Relaxed structures: Ag3Cu7

Films of Ag3Cu7 with (110) faces were cut to different thicknesses. Each has the bulk's composition, and bare surfaces. The in-plane lattice was held at the bulk's, and all atoms relaxed.

Ag3Cu7 (P4/mmm), relaxed in PBEsol:
{"group": "P4/mmm", "cell": {"a": 2.837, "c": 16.086}, "sites": [["Ag", "1d", 0.5, 0.5, 0.5], ["Ag", "2g", 0, 0, 0.372], ["Cu", "1a", 0, 0, 0], ["Cu", "2g", 0, 0, 0.1752], ["Cu", "2h", 0.5, 0.5, 0.0876], ["Cu", "2h", 0.5, 0.5, 0.2628]]}

Ag3Cu7 (P4/mmm), relaxed in r2SCAN+rVV10:
{"group": "P4/mmm", "cell": {"a": 2.848, "c": 16.036}, "sites": [["Ag", "1d", 0.5, 0.5, 0.5], ["Ag", "2g", 0, 0, 0.3707], ["Cu", "1a", 0, 0, 0], ["Cu", "2g", 0, 0, 0.1741], ["Cu", "2h", 0.5, 0.5, 0.0871], ["Cu", "2h", 0.5, 0.5, 0.2609]]}

The (110) surface of Ag3Cu7 (P4/mmm), 4.0 Å film, relaxed in r2SCAN:
20
Lattice="16.1035 0 0 0 4.051 0 0 0 15.006" pbc="T T F"
Cu 0 2.026 6.177
Cu 2.599 2.026 6.217
Cu 13.505 2.026 6.217
Ag 5.833 2.026 6.509
Ag 10.271 2.026 6.509
Ag 8.052 0 6.572
Cu 1.292 0 6.694
Cu 3.916 0 6.729
Cu 12.188 0 6.729
Cu 14.812 0 6.694
Cu 1.292 2.026 8.312
Cu 3.916 2.026 8.277
Cu 12.188 2.026 8.277
Cu 14.812 2.026 8.312
Ag 8.052 2.026 8.434
Ag 5.833 0 8.497
Ag 10.271 0 8.497
Cu 0 0 8.829
Cu 2.599 0 8.789
Cu 13.505 0 8.789

The (110) surface of Ag3Cu7 (P4/mmm), 4.0 Å film, relaxed in PBEsol:
20
Lattice="16.0856 0 0 0 4.0122 0 0 0 15.006" pbc="T T F"
Cu 0 2.006 6.182
Cu 2.608 2.006 6.235
Cu 13.477 2.006 6.235
Ag 5.852 2.006 6.526
Ag 10.233 2.006 6.526
Ag 8.043 0 6.578
Cu 1.294 0 6.695
Cu 3.942 0 6.727
Cu 12.144 0 6.727
Cu 14.792 0 6.695
Cu 1.294 2.006 8.311
Cu 3.942 2.006 8.279
Cu 12.144 2.006 8.279
Cu 14.792 2.006 8.311
Ag 8.043 2.006 8.428
Ag 5.852 0 8.48
Ag 10.233 0 8.48
Cu 0 0 8.824
Cu 2.608 0 8.771
Cu 13.477 0 8.771

The (110) surface of Ag3Cu7 (P4/mmm), 4.0 Å film, relaxed in r2SCAN+rVV10:
20
Lattice="16.0313 0 0 0 4.0285 0 0 0 15.006" pbc="T T F"
Cu 0 2.014 6.175
Cu 2.598 2.014 6.221
Cu 13.433 2.014 6.221
Ag 5.817 2.014 6.507
Ag 10.214 2.014 6.507
Ag 8.016 0 6.568
Cu 1.289 0 6.699
Cu 3.914 0 6.727
Cu 12.118 0 6.727
Cu 14.742 0 6.699
Cu 1.289 2.014 8.307
Cu 3.914 2.014 8.279
Cu 12.118 2.014 8.279
Cu 14.742 2.014 8.307
Ag 8.016 2.014 8.438
Ag 5.817 0 8.499
Ag 10.214 0 8.499
Cu 0 0 8.831
Cu 2.598 0 8.785
Cu 13.433 0 8.785

The (110) surface of Ag3Cu7 (P4/mmm), 6.0 Å film, relaxed in r2SCAN:
30
Lattice="16.1035 0 0 0 4.051 0 0 0 17.0119" pbc="T T F"
Ag 5.907 2.026 6.446
Ag 10.196 2.026 6.446
Cu 1.399 0 6.5
Ag 8.052 0 6.466
Cu 14.705 0 6.5
Cu 0 2.026 6.5
Cu 2.787 2.026 6.538
Cu 13.317 2.026 6.538
Cu 4.161 0 6.589
Cu 11.942 0 6.589
Cu 0 0 8.506
Cu 2.761 0 8.506
Ag 6.022 0 8.506
Ag 10.081 0 8.506
Cu 13.343 0 8.506
Cu 1.38 2.026 8.506
Cu 4.23 2.026 8.506
Ag 8.052 2.026 8.506
Cu 11.873 2.026 8.506
Cu 14.723 2.026 8.506
Cu 4.161 0 10.423
Cu 11.942 0 10.423
Cu 1.399 0 10.512
Ag 8.052 0 10.546
Cu 14.705 0 10.512
Cu 0 2.026 10.512
Cu 2.787 2.026 10.474
Cu 13.317 2.026 10.474
Ag 5.907 2.026 10.566
Ag 10.196 2.026 10.566

The (110) surface of Ag3Cu7 (P4/mmm), 6.0 Å film, relaxed in PBEsol:
30
Lattice="16.0856 0 0 0 4.0122 0 0 0 17.0119" pbc="T T F"
Cu 1.404 0 6.515
Ag 8.043 0 6.486
Cu 14.682 0 6.515
Cu 0 2.006 6.511
Ag 5.945 2.006 6.474
Ag 10.14 2.006 6.474
Cu 4.203 0 6.61
Cu 11.883 0 6.61
Cu 2.806 2.006 6.559
Cu 13.279 2.006 6.559
Cu 0 0 8.506
Cu 2.776 0 8.506
Ag 6.043 0 8.506
Ag 10.043 0 8.506
Cu 13.31 0 8.506
Cu 1.383 2.006 8.506
Cu 4.263 2.006 8.506
Ag 8.043 2.006 8.506
Cu 11.823 2.006 8.506
Cu 14.703 2.006 8.506
Cu 4.203 0 10.402
Cu 11.883 0 10.402
Cu 1.404 0 10.497
Ag 8.043 0 10.526
Cu 14.682 0 10.497
Cu 0 2.006 10.501
Cu 2.806 2.006 10.453
Ag 5.945 2.006 10.538
Ag 10.14 2.006 10.538
Cu 13.279 2.006 10.453

The (110) surface of Ag3Cu7 (P4/mmm), 6.0 Å film, relaxed in r2SCAN+rVV10:
30
Lattice="16.0313 0 0 0 4.0285 0 0 0 17.0119" pbc="T T F"
Cu 1.395 0 6.506
Ag 8.016 0 6.468
Cu 14.636 0 6.506
Cu 0 2.014 6.506
Cu 2.783 2.014 6.545
Ag 5.897 2.014 6.452
Ag 10.134 2.014 6.452
Cu 13.249 2.014 6.545
Cu 4.158 0 6.593
Cu 11.874 0 6.593
Cu 0 0 8.506
Cu 2.757 0 8.506
Ag 6.003 0 8.506
Ag 10.028 0 8.506
Cu 13.274 0 8.506
Cu 1.377 2.014 8.506
Cu 4.224 2.014 8.506
Ag 8.016 2.014 8.506
Cu 11.808 2.014 8.506
Cu 14.654 2.014 8.506
Cu 4.158 0 10.419
Cu 11.874 0 10.419
Cu 1.395 0 10.505
Ag 8.016 0 10.544
Cu 14.636 0 10.505
Cu 0 2.014 10.506
Cu 2.783 2.014 10.467
Cu 13.249 2.014 10.467
Ag 5.897 2.014 10.56
Ag 10.134 2.014 10.56

The (110) surface of Ag3Cu7 (P4/mmm), 8.0 Å film, relaxed in r2SCAN:
40
Lattice="16.1035 0 0 0 4.051 0 0 0 19.0179" pbc="T T F"
Ag 8.052 0 6.447
Cu 0 2.026 6.418
Ag 5.885 2.026 6.427
Ag 10.219 2.026 6.427
Cu 2.764 2.026 6.464
Cu 13.339 2.026 6.464
Cu 1.391 0 6.557
Cu 4.106 0 6.622
Cu 11.997 0 6.622
Cu 14.713 0 6.557
Cu 1.37 2.026 8.421
Ag 8.052 2.026 8.445
Cu 14.734 2.026 8.421
Ag 5.992 0 8.484
Ag 10.112 0 8.484
Cu 4.203 2.026 8.459
Cu 11.9 2.026 8.459
Cu 0 0 8.563
Cu 2.759 0 8.6
Cu 13.344 0 8.6
Cu 2.759 2.026 10.417
Cu 13.344 2.026 10.417
Cu 0 2.026 10.455
Ag 5.992 2.026 10.534
Ag 10.112 2.026 10.534
Cu 1.37 0 10.597
Cu 4.203 0 10.559
Ag 8.052 0 10.573
Cu 11.9 0 10.559
Cu 14.734 0 10.597
Cu 4.106 2.026 12.396
Cu 11.997 2.026 12.396
Cu 1.391 2.026 12.461
Cu 14.713 2.026 12.461
Cu 0 0 12.6
Cu 2.764 0 12.553
Ag 5.885 0 12.591
Ag 10.219 0 12.591
Cu 13.339 0 12.553
Ag 8.052 2.026 12.571

The (110) surface of Ag3Cu7 (P4/mmm), 8.0 Å film, relaxed in PBEsol:
40
Lattice="16.0856 0 0 0 4.0122 0 0 0 19.0179" pbc="T T F"
Ag 8.043 0 6.472
Cu 0 2.006 6.474
Cu 2.795 2.006 6.517
Ag 5.92 2.006 6.462
Ag 10.166 2.006 6.462
Cu 13.29 2.006 6.517
Cu 1.411 0 6.569
Cu 4.159 0 6.63
Cu 11.926 0 6.63
Cu 14.675 0 6.569
Cu 0 0 8.546
Ag 6.021 0 8.492
Ag 10.065 0 8.492
Cu 1.385 2.006 8.458
Cu 4.252 2.006 8.485
Ag 8.043 2.006 8.456
Cu 11.834 2.006 8.485
Cu 14.7 2.006 8.458
Cu 2.794 0 8.588
Cu 13.291 0 8.588
Cu 2.794 2.006 10.43
Cu 13.291 2.006 10.43
Cu 4.252 0 10.533
Cu 11.834 0 10.533
Cu 0 2.006 10.472
Ag 6.021 2.006 10.526
Ag 10.065 2.006 10.526
Cu 1.385 0 10.56
Ag 8.043 0 10.562
Cu 14.7 0 10.56
Cu 1.411 2.006 12.449
Cu 4.159 2.006 12.387
Cu 11.926 2.006 12.387
Cu 14.675 2.006 12.449
Cu 0 0 12.544
Cu 2.795 0 12.501
Cu 13.29 0 12.501
Ag 8.043 2.006 12.546
Ag 5.92 0 12.556
Ag 10.166 0 12.556

The (110) surface of Ag3Cu7 (P4/mmm), 8.0 Å film, relaxed in r2SCAN+rVV10:
40
Lattice="16.0313 0 0 0 4.0285 0 0 0 19.0179" pbc="T T F"
Cu 0 2.014 6.436
Ag 5.873 2.014 6.435
Ag 10.158 2.014 6.435
Ag 8.016 0 6.454
Cu 2.764 2.014 6.48
Cu 13.268 2.014 6.48
Cu 1.39 0 6.566
Cu 4.106 0 6.624
Cu 11.925 0 6.624
Cu 14.641 0 6.566
Cu 1.37 2.014 8.432
Cu 14.661 2.014 8.432
Ag 5.975 0 8.488
Ag 10.056 0 8.488
Cu 4.201 2.014 8.468
Ag 8.016 2.014 8.45
Cu 11.831 2.014 8.468
Cu 0 0 8.563
Cu 2.76 0 8.598
Cu 13.271 0 8.598
Cu 2.76 2.014 10.42
Cu 13.271 2.014 10.42
Cu 0 2.014 10.455
Ag 5.975 2.014 10.53
Ag 10.056 2.014 10.53
Cu 1.37 0 10.586
Cu 4.201 0 10.55
Ag 8.016 0 10.567
Cu 11.831 0 10.55
Cu 14.661 0 10.586
Cu 4.106 2.014 12.394
Cu 11.925 2.014 12.394
Cu 2.764 0 12.538
Cu 13.268 0 12.538
Cu 1.39 2.014 12.452
Cu 14.641 2.014 12.452
Cu 0 0 12.582
Ag 5.873 0 12.583
Ag 10.158 0 12.583
Ag 8.016 2.014 12.564
